Crystal record: GeMn3NiO7 (P63)

The starting structure is that of Mn4SiO7 (P63), with the Mn on one of its sites replaced by Ni, and Si replaced by Ge.

Method
VASP relaxed the atoms and the lattice in PBE+U, with PBE PAW potentials (O, Mn_pv, Ni_pv, Ge_d), a 520 eV cutoff, Gaussian smearing of 0.05 eV, U = 3.9 eV on Mn d, U = 6.2 eV on Ni d and 3×3×5 k-points along the computed cell's own vectors. r2SCAN was run once at that geometry, with no U, from the same starting spins. The spins are collinear and spin–orbit coupling is left out, so no moment has an orbital part. An atom's moment is the part within a sphere round it, so the atoms' moments needn't add up to the cell's. In a test, such moments on V to Ni lay typically 0.2 to 0.4 μB from measured ordered moments. In a test, a search of spin orders like the one below ended with antiparallel spins for three in four known antiferromagnets, and with parallel ones for seven in eight ferromagnets.

Computing times, on virtual CPUs of a shared Intel Xeon server
Method | k-points | Work | Runs | Total CPU time
PBE+U (VASP) | 3×3×5 | 1 cell of 24 atoms, relaxed | 10 | 7 h
r2SCAN (VASP) | 3×3×5 | 1 cell of 24 atoms, fixed geometry | 1 | 58 min
A total includes any relaxation, mostly from another method's geometry, and further runs for band edges, spin states, other properties or references, whose cells and meshes can differ.

In a metal, r2SCAN tends to overstate moments. The PBE+U formation energy is against the pure elements, each relaxed by the same method but with no U on Mn or Ni. It includes the fitted corrections of Wang et al. (2021) that the Materials Project uses: −0.687 eV for each O, −1.668 eV for each Mn and −2.541 eV for each Ni. In a test on known compounds, such values lay typically 0.05 eV per atom from measured enthalpies, and over 0.18 in one case of ten. It doesn't show whether the crystal is stable against other compounds.

Structure
The crystal is hexagonal (P63). Its 24-atom cell in POSCAR format:
GeMn3NiO7
1.0
7.9764 0 0
-3.9882 6.9078 0
0 0 4.9381
O Mn Ni Ge
14 6 2 2
Direct
0.6667 0.3333 0.189
0.3333 0.6667 0.689
0.1688 0.936 0.7469
0.936 0.7673 0.2469
0.2327 0.1688 0.2469
0.7673 0.8312 0.7469
0.064 0.2327 0.7469
0.8312 0.064 0.2469
0.3981 0.8892 0.2179
0.8892 0.4911 0.7179
0.5089 0.3981 0.7179
0.4911 0.6019 0.2179
0.6019 0.1108 0.7179
0.1108 0.5089 0.2179
0.7213 0.6044 0.9883
0.3956 0.1168 0.9883
0.8832 0.2787 0.9883
0.1168 0.7213 0.4883
0.6044 0.8832 0.4883
0.2787 0.3956 0.4883
0 0 0.497
0 0 0.997
0.3333 0.6667 0.0467
0.6667 0.3333 0.5467

Spin moments in μB, in the same order of atoms:
PBE+U: −0.02 −0.02 −0.04 −0.04 −0.04 −0.04 −0.04 −0.04 0.02 0.02 0.02 0.02 0.02 0.02 4.29 4.29 4.29 4.29 4.29 4.29 1.72 1.72 0.03 0.03
r2SCAN: 0.02 0.02 0.08 0.08 0.08 0.08 0.08 0.08 0.06 0.06 0.06 0.06 0.06 0.06 4.15 4.15 4.15 4.15 4.15 4.15 1.55 1.55 0.03 0.03

Results
Net spin moment of the 24-atom cell: PBE+U gives 30.00 μB, r2SCAN gives 30.00 μB
Formation energy: PBE+U gives −1.844 eV/atom
Volume: PBE+U gives 11.34 Å³ per atom

In PBE+U the state given has parallel spins, and no gap or one of under 0.1 eV. Its spins started with sizes of 5 μB on Mn and 3 μB on Ni. The crystal was first relaxed from a start with parallel spins, and two other patterns of signs were then tried at that geometry. The first state is the one given. The nearest other had antiparallel spins that cancel, and lay 99 meV per atom of Mn or Ni above it. An order that wasn't tried may lie lower. The relaxation kept the symmetry of the atoms and their starting spins. Any distortions of under 0.02 Å were then averaged out.